CsBrCl2 (P63/mmc)

This crystal was modelled from RbBrCl2 (P63/mmc) by replacing Rb by Cs.

Method
We optimised the atoms and lattice with plane-wave r2SCAN in our DFT code, keeping the symmetry. We then ran the hybrid HSE06 (VASP) on the result. For comparison we relaxed it with PBEsol (VASP) and the machine-learned potential PET-MAD-S 1.6.

Computing times, on virtual CPUs of a shared AMD EPYC server
Method | k-points | One run
r2SCAN (our DFT code) | 5×5×2 | 40 s on 1 CPU
PBEsol (VASP) | 5×5×2 | not given
rSCAN (GPAW) | 5×5×2 | not given
mTASK (VASP) | 5×5×2 | not given
HISS (our DFT code) | 3×3×1 | 40 s on 1 CPU
HSE06 (VASP) | 3×3×1 | not given
PET-MAD-S 1.6 | n/a | under 1 s on 1 CPU
One run is the wall time to compute the 8-atom cell from scratch, at fixed geometry with those k-points, plus any analysis of its bands, orbitals and charges, which differs between methods.

The formation energy's elemental references include the Br2 molecule.

Properties
Property | r2SCAN | HSE06 | PBEsol | PET-MAD-S 1.6
Band gap (eV) | 2.88 | 3.88 | 2.57 | n/a
Formation energy (eV/atom) | −1.263 | n/a | −1.172 | −1.269
Volume per atom (Å³) | 51.30 | n/a | 49.19 | 50.33
Mean static permittivity | n/a | n/a | 5.5 | n/a
Harmonic-mean electron mass (m_e) | 1.915 | n/a | 1.495 | n/a
Long-wavelength refractive index | 1.51 | n/a | 1.56 | n/a
Highest TO phonon at Γ (cm⁻¹) | 294 | n/a | 303 | 277

In r2SCAN the gap is direct; the valence edge is mainly Cl p and Br p; the conduction edge is mainly Br p and Cl p. mTASK in the program VASP disagrees on the harmonic-mean electron mass, giving 3.947 m_e.

Stability
At 0 K, r2SCAN finds a vibration that is very soft or unstable.

Structure
data_CsBrCl2
_symmetry_space_group_name_H-M 'P63/mmc'
_symmetry_Int_Tables_number 194
_cell_length_a 5.758
_cell_length_b 5.758
_cell_length_c 14.291
_cell_angle_alpha 90
_cell_angle_beta 90
_cell_angle_gamma 120
loop_
_atom_site_label
_atom_site_fract_x
_atom_site_fract_y
_atom_site_fract_z
Cl1 0.3333 0.6667 0.0811
Br1 0.3333 0.6667 0.25
Cs1 0 0 0

Cs has 6 Cl at 3.52 Å.